Relaxed structures: Sr3Al2SnGe

Films of Sr3Al2SnGe with (100) faces were cut to different thicknesses. Each has the bulk's composition, and bare surfaces. Indices refer to the conventional cell of the ordered crystal (Imm2). The in-plane lattice was held at the bulk's, and all atoms relaxed.

Sr3Al2SnGe (Imm2), relaxed in r2SCAN+D3(BJ)-ATM:
{"group": "Imm2", "cell": {"a": 4.348, "b": 4.904, "c": 19.513}, "sites": [["Al", "2b", 0, 0.5, 0.7575], ["Al", "2b", 0, 0.5, 0.8868], ["Ge", "2a", 0, 0, 0.4588], ["Sn", "2a", 0, 0, 0.1773], ["Sr", "2a", 0, 0, 0.0002], ["Sr", "2a", 0, 0, 0.6323], ["Sr", "2b", 0, 0.5, 0.3213]]}

The (100) surface of Sr3Al2SnGe (Imm2), 4.3 Å film, relaxed in r2SCAN:
14
Lattice="4.9347 0 0 0 19.592 0 0 0 15.1667" pbc="T T F"
Al 0 14.688 5.891
Al 0 12.18 6.199
Sr 2.467 9.52 6.295
Sr 2.467 17.174 6.36
Sn 2.467 6.116 6.925
Sr 0 3.531 6.951
Ge 2.467 0.776 7.233
Ge 0 10.572 7.934
Sr 2.467 13.327 8.216
Sn 0 15.912 8.242
Sr 0 7.378 8.807
Sr 0 19.316 8.872
Al 2.467 2.384 8.968
Al 2.467 4.892 9.276

The (100) surface of Sr3Al2SnGe (Imm2), 4.3 Å film, relaxed in PBEsol:
14
Lattice="4.8361 0 0 0 19.4957 0 0 0 15.1667" pbc="T T F"
Al 0 14.621 5.898
Al 0 12.106 6.171
Sr 2.418 9.476 6.305
Sr 2.418 17.096 6.372
Sn 2.418 6.092 6.915
Sr 0 3.498 6.979
Ge 2.418 0.782 7.208
Ge 0 10.53 7.959
Sr 2.418 13.245 8.188
Sn 0 15.839 8.252
Sr 0 7.349 8.794
Sr 0 19.224 8.862
Al 2.418 2.358 8.996
Al 2.418 4.874 9.269

The (100) surface of Sr3Al2SnGe (Imm2), 4.3 Å film, relaxed in r2SCAN+D3(BJ)-ATM:
14
Lattice="4.9037 0 0 0 19.5118 0 0 0 15.1667" pbc="T T F"
Al 0 14.642 5.881
Al 0 12.137 6.199
Sr 2.452 9.474 6.288
Sr 2.452 17.107 6.345
Sr 0 3.504 6.927
Sn 2.452 6.08 6.918
Ge 2.452 0.779 7.229
Ge 0 10.535 7.938
Sr 2.452 13.26 8.239
Sn 0 15.836 8.248
Sr 0 7.351 8.822
Sr 0 19.23 8.879
Al 2.452 2.381 8.968
Al 2.452 4.886 9.286

The (100) surface of Sr3Al2SnGe (Imm2), 6.5 Å film, relaxed in r2SCAN:
21
Lattice="4.9347 0 0 0 19.592 0 0 0 17.3335" pbc="T T F"
Sn 2.467 6.158 6.267
Sr 0 3.526 6.426
Sr 2.467 9.624 6.506
Al 0 14.567 6.539
Sr 2.467 17.136 6.503
Ge 2.467 0.761 6.922
Al 0 12.017 6.946
Sr 0 0.068 8.667
Al 2.467 2.458 8.667
Al 2.467 4.946 8.667
Sr 0 7.061 8.667
Ge 0 10.225 8.667
Sr 2.467 13.541 8.667
Sn 0 16.283 8.667
Ge 2.467 0.761 10.412
Al 0 12.017 10.388
Sr 2.467 9.624 10.828
Al 0 14.567 10.794
Sr 2.467 17.136 10.83
Sr 0 3.526 10.907
Sn 2.467 6.158 11.066

The (100) surface of Sr3Al2SnGe (Imm2), 6.5 Å film, relaxed in PBEsol:
21
Lattice="4.8361 0 0 0 19.4957 0 0 0 17.3335" pbc="T T F"
Sn 2.418 6.129 6.273
Sr 0 3.49 6.467
Sr 2.418 9.561 6.538
Sr 2.418 17.077 6.522
Al 0 14.515 6.581
Ge 2.418 0.763 6.903
Al 0 11.94 6.96
Sr 0 0.079 8.667
Al 2.418 2.444 8.667
Al 2.418 4.916 8.667
Sr 0 7.017 8.667
Ge 0 10.129 8.667
Sr 2.418 13.47 8.667
Sn 0 16.26 8.667
Ge 2.418 0.763 10.431
Al 0 11.94 10.373
Sr 2.418 9.561 10.796
Al 0 14.515 10.753
Sr 2.418 17.077 10.811
Sr 0 3.49 10.866
Sn 2.418 6.129 11.06

The (100) surface of Sr3Al2SnGe (Imm2), 6.5 Å film, relaxed in r2SCAN+D3(BJ)-ATM:
21
Lattice="4.9037 0 0 0 19.5118 0 0 0 17.3335" pbc="T T F"
Sn 2.452 6.135 6.273
Sr 0 3.498 6.428
Sr 2.452 9.593 6.5
Al 0 14.521 6.476
Sr 2.452 17.054 6.486
Ge 2.452 0.756 6.913
Al 0 11.983 6.926
Sr 0 0.045 8.667
Al 2.452 2.439 8.667
Al 2.452 4.921 8.667
Sr 0 7.044 8.667
Ge 0 10.21 8.667
Sr 2.452 13.498 8.667
Sn 0 16.176 8.667
Ge 2.452 0.756 10.42
Al 0 11.983 10.408
Sr 2.452 9.593 10.834
Sr 2.452 17.054 10.847
Sr 0 3.498 10.906
Al 0 14.521 10.858
Sn 2.452 6.135 11.06

The (100) surface of Sr3Al2SnGe (Imm2), 8.7 Å film, relaxed in r2SCAN:
28
Lattice="4.9347 0 0 0 19.592 0 0 0 19.5002" pbc="T T F"
Al 0 14.746 5.868
Sr 2.467 17.168 6.234
Sr 0 3.358 6.515
Sn 2.467 6.116 6.476
Sr 2.467 9.644 6.5
Al 0 12.29 6.564
Ge 2.467 0.821 6.887
Ge 0 10.584 8.386
Sn 0 15.986 8.391
Sr 2.467 13.443 8.539
Sr 0 7.104 8.71
Al 2.467 4.776 8.769
Sr 0 19.508 8.764
Al 2.467 2.221 8.852
Al 0 12.017 10.649
Sr 2.467 9.712 10.736
Al 0 14.572 10.732
Sr 2.467 16.9 10.79
Sr 0 3.647 10.961
Ge 2.467 0.788 11.114
Sn 2.467 6.19 11.109
Ge 0 10.617 12.614
Al 2.467 2.494 12.936
Sr 2.467 13.154 12.985
Sn 0 15.912 13.024
Sr 0 19.44 13
Sr 0 7.372 13.267
Al 2.467 4.95 13.632

The (100) surface of Sr3Al2SnGe (Imm2), 8.7 Å film, relaxed in PBEsol:
28
Lattice="4.8361 0 0 0 19.4957 0 0 0 19.5002" pbc="T T F"
Al 0 14.688 5.878
Sr 2.418 17.101 6.276
Sn 2.418 6.087 6.492
Sr 2.418 9.589 6.536
Sr 0 3.326 6.587
Al 0 12.228 6.573
Ge 2.418 0.82 6.913
Ge 0 10.511 8.4
Sn 0 15.921 8.392
Sr 2.418 13.377 8.542
Sr 0 7.07 8.74
Al 2.418 4.756 8.788
Sr 0 19.405 8.803
Al 2.418 2.213 8.895
Al 0 11.961 10.605
Sr 2.418 9.657 10.697
Al 0 14.504 10.712
Sr 2.418 16.817 10.76
Sr 0 3.63 10.958
Ge 2.418 0.763 11.101
Sn 2.418 6.173 11.108
Ge 0 10.568 12.587
Al 2.418 2.48 12.927
Sr 2.418 13.074 12.914
Sn 0 15.835 13.008
Sr 0 19.337 12.964
Sr 0 7.353 13.224
Al 2.418 4.94 13.622

The (100) surface of Sr3Al2SnGe (Imm2), 8.7 Å film, relaxed in r2SCAN+D3(BJ)-ATM:
28
Lattice="4.9037 0 0 0 19.5118 0 0 0 19.5002" pbc="T T F"
Al 0 14.686 5.872
Sr 2.452 17.103 6.23
Sr 0 3.342 6.516
Sn 2.452 6.096 6.481
Sr 2.452 9.606 6.501
Al 0 12.236 6.566
Ge 2.452 0.816 6.886
Ge 0 10.542 8.397
Sn 0 15.919 8.392
Sr 2.452 13.378 8.547
Sr 0 7.083 8.722
Al 2.452 2.212 8.849
Al 2.452 4.758 8.77
Sr 0 19.424 8.769
Sr 2.452 9.668 10.731
Al 0 11.968 10.651
Al 0 14.514 10.73
Sr 2.452 16.839 10.778
Sr 0 3.622 10.953
Ge 2.452 0.786 11.104
Sn 2.452 6.164 11.108
Ge 0 10.572 12.614
Al 2.452 2.48 12.934
Sr 2.452 13.098 12.984
Sn 0 15.852 13.019
Sr 0 19.362 12.999
Sr 0 7.347 13.27
Al 2.452 4.93 13.629

The (100) surface of Sr3Al2SnGe (Imm2), 10.8 Å film, relaxed in r2SCAN:
35
Lattice="4.9347 0 0 0 19.592 0 0 0 21.6669" pbc="T T F"
Al 0 14.705 6.052
Sr 2.467 17.097 6.23
Sr 0 3.336 6.28
Sn 2.467 6.175 6.272
Sr 2.467 9.761 6.514
Ge 2.467 0.798 6.67
Al 0 12.229 6.711
Al 2.467 4.775 8.539
Sr 0 7.116 8.53
Sn 0 15.991 8.534
Ge 0 10.61 8.644
Sr 0 19.547 8.634
Al 2.467 2.21 8.658
Sr 2.467 13.395 8.663
Ge 2.467 0.854 10.833
Sr 0 3.531 10.833
Sn 2.467 6.267 10.833
Sr 2.467 9.742 10.833
Al 0 12.031 10.833
Al 0 14.577 10.833
Sr 2.467 17.028 10.833
Al 2.467 2.21 13.008
Ge 0 10.61 13.023
Sr 2.467 13.395 13.004
Sr 0 19.547 13.033
Al 2.467 4.775 13.128
Sr 0 7.116 13.137
Sn 0 15.991 13.133
Ge 2.467 0.798 14.997
Al 0 12.229 14.955
Sr 2.467 9.761 15.153
Sr 0 3.336 15.386
Sn 2.467 6.175 15.395
Sr 2.467 17.097 15.437
Al 0 14.705 15.615

The (100) surface of Sr3Al2SnGe (Imm2), 10.8 Å film, relaxed in PBEsol:
35
Lattice="4.8361 0 0 0 19.4957 0 0 0 21.6669" pbc="T T F"
Al 0 14.654 6.047
Sr 0 3.306 6.342
Sn 2.418 6.151 6.279
Sr 2.418 17.026 6.28
Sr 2.418 9.708 6.572
Ge 2.418 0.786 6.687
Al 0 12.182 6.734
Sn 0 15.912 8.538
Al 2.418 4.752 8.557
Sr 0 7.085 8.554
Al 2.418 2.201 8.683
Ge 0 10.551 8.664
Sr 2.418 13.326 8.688
Sr 0 19.441 8.668
Ge 2.418 0.831 10.833
Sr 0 3.506 10.833
Sn 2.418 6.242 10.833
Sr 2.418 9.683 10.833
Al 0 11.97 10.833
Al 0 14.517 10.833
Sr 2.418 16.942 10.833
Al 2.418 2.201 12.984
Ge 0 10.551 13.003
Sr 2.418 13.326 12.979
Sr 0 19.441 12.999
Al 2.418 4.752 13.11
Sr 0 7.085 13.113
Sn 0 15.912 13.129
Al 0 12.182 14.933
Ge 2.418 0.786 14.98
Sr 2.418 9.708 15.094
Sr 0 3.306 15.325
Sn 2.418 6.151 15.388
Sr 2.418 17.026 15.387
Al 0 14.654 15.62

The (100) surface of Sr3Al2SnGe (Imm2), 10.8 Å film, relaxed in r2SCAN+D3(BJ)-ATM:
35
Lattice="4.9037 0 0 0 19.5118 0 0 0 21.6669" pbc="T T F"
Al 0 14.644 6.067
Sr 2.452 17.038 6.235
Sr 0 3.316 6.283
Sn 2.452 6.153 6.278
Sr 2.452 9.714 6.515
Ge 2.452 0.798 6.672
Al 0 12.17 6.714
Al 2.452 4.756 8.544
Sr 0 7.094 8.543
Sn 0 15.932 8.542
Sr 0 19.465 8.648
Al 2.452 2.2 8.663
Ge 0 10.564 8.653
Sr 2.452 13.337 8.669
Ge 2.452 0.851 10.833
Sr 0 3.515 10.833
Sn 2.452 6.242 10.833
Sr 2.452 9.698 10.833
Al 0 11.98 10.833
Al 0 14.519 10.833
Sr 2.452 16.962 10.833
Al 2.452 2.2 13.004
Ge 0 10.564 13.014
Sr 2.452 13.337 12.998
Sr 0 19.465 13.019
Al 2.452 4.756 13.123
Sr 0 7.094 13.124
Sn 0 15.932 13.125
Ge 2.452 0.798 14.995
Al 0 12.17 14.953
Sr 2.452 9.714 15.152
Sr 0 3.316 15.384
Sn 2.452 6.153 15.389
Sr 2.452 17.038 15.431
Al 0 14.644 15.6
